Relaxed structures: InAlB2N4

In InAlB2N4, every N atom was replaced by P, As or Sb. Each began in the structure of InAlB2N4, and the atoms and the lattice relaxed within its symmetry.

InAlB2N4 (I-42m), relaxed in r2SCAN (VASP):
{"group": "I-42m", "cell": {"a": 4.084, "c": 8.667}, "sites": [["Al", "2b", 0, 0, 0.5], ["B", "4d", 0, 0.5, 0.25], ["In", "2a", 0, 0, 0], ["N", "8i", 0.2284, 0.2284, 0.3464]]}

InAlB2N4 (I-42m), relaxed in LAK (VASP):
{"group": "I-42m", "cell": {"a": 4.116, "c": 8.709}, "sites": [["Al", "2b", 0, 0, 0.5], ["B", "4d", 0, 0.5, 0.25], ["In", "2a", 0, 0, 0], ["N", "8i", 0.2279, 0.2279, 0.3469]]}

InAlB2N4 (I-42m), relaxed in B1WC (VASP):
{"group": "I-42m", "cell": {"a": 4.051, "c": 8.633}, "sites": [["Al", "2b", 0, 0, 0.5], ["B", "4d", 0, 0.5, 0.25], ["In", "2a", 0, 0, 0], ["N", "8i", 0.2291, 0.2291, 0.3459]]}

InAlB2P4 (I-42m), relaxed in PBEsol (VASP):
{"group": "I-42m", "cell": {"a": 4.967, "c": 10.737}, "sites": [["Al", "2b", 0, 0, 0.5], ["B", "4d", 0, 0.5, 0.25], ["In", "2a", 0, 0, 0], ["P", "8i", 0.2378, 0.2378, 0.3487]]}

InAlB2P4 (I-42m), relaxed in LAK (VASP):
{"group": "I-42m", "cell": {"a": 5.047, "c": 10.802}, "sites": [["Al", "2b", 0, 0, 0.5], ["B", "4d", 0, 0.5, 0.25], ["In", "2a", 0, 0, 0], ["P", "8i", 0.2371, 0.2371, 0.3503]]}

InAlB2P4 (I-42m), relaxed in B1WC (VASP):
{"group": "I-42m", "cell": {"a": 4.956, "c": 10.692}, "sites": [["Al", "2b", 0, 0, 0.5], ["B", "4d", 0, 0.5, 0.25], ["In", "2a", 0, 0, 0], ["P", "8i", 0.238, 0.238, 0.3492]]}

InAlB2P4 (I-42m), relaxed in HSE06 (VASP):
{"group": "I-42m", "cell": {"a": 4.984, "c": 10.724}, "sites": [["Al", "2b", 0, 0, 0.5], ["B", "4d", 0, 0.5, 0.25], ["In", "2a", 0, 0, 0], ["P", "8i", 0.2379, 0.2379, 0.3495]]}

InAlB2As4 (I-42m), relaxed in PBEsol (VASP):
{"group": "I-42m", "cell": {"a": 5.22, "c": 11.154}, "sites": [["Al", "2b", 0, 0, 0.5], ["As", "8i", 0.2384, 0.2384, 0.3509], ["B", "4d", 0, 0.5, 0.25], ["In", "2a", 0, 0, 0]]}

InAlB2As4 (I-42m), relaxed in LAK (VASP):
{"group": "I-42m", "cell": {"a": 5.317, "c": 11.251}, "sites": [["Al", "2b", 0, 0, 0.5], ["As", "8i", 0.238, 0.238, 0.3522], ["B", "4d", 0, 0.5, 0.25], ["In", "2a", 0, 0, 0]]}

InAlB2As4 (I-42m), relaxed in B1WC (VASP):
{"group": "I-42m", "cell": {"a": 5.197, "c": 11.092}, "sites": [["Al", "2b", 0, 0, 0.5], ["As", "8i", 0.2386, 0.2386, 0.3512], ["B", "4d", 0, 0.5, 0.25], ["In", "2a", 0, 0, 0]]}

InAlB2As4 (I-42m), relaxed in HSE06 (VASP):
{"group": "I-42m", "cell": {"a": 5.228, "c": 11.134}, "sites": [["Al", "2b", 0, 0, 0.5], ["As", "8i", 0.2386, 0.2386, 0.3514], ["B", "4d", 0, 0.5, 0.25], ["In", "2a", 0, 0, 0]]}

InAlB2Sb4 (I-42m), relaxed in PBEsol (VASP):
{"group": "I-42m", "cell": {"a": 5.689, "c": 12.026}, "sites": [["Al", "2b", 0, 0, 0.5], ["B", "4d", 0, 0.5, 0.25], ["In", "2a", 0, 0, 0], ["Sb", "8i", 0.241, 0.241, 0.3529]]}

InAlB2Sb4 (I-42m), relaxed in LAK (VASP):
{"group": "I-42m", "cell": {"a": 5.825, "c": 12.224}, "sites": [["Al", "2b", 0, 0, 0.5], ["B", "4d", 0, 0.5, 0.25], ["In", "2a", 0, 0, 0], ["Sb", "8i", 0.2405, 0.2405, 0.3541]]}

InAlB2Sb4 (I-42m), relaxed in HSE06 (VASP):
{"group": "I-42m", "cell": {"a": 5.699, "c": 12.017}, "sites": [["Al", "2b", 0, 0, 0.5], ["B", "4d", 0, 0.5, 0.25], ["In", "2a", 0, 0, 0], ["Sb", "8i", 0.2411, 0.2411, 0.3537]]}
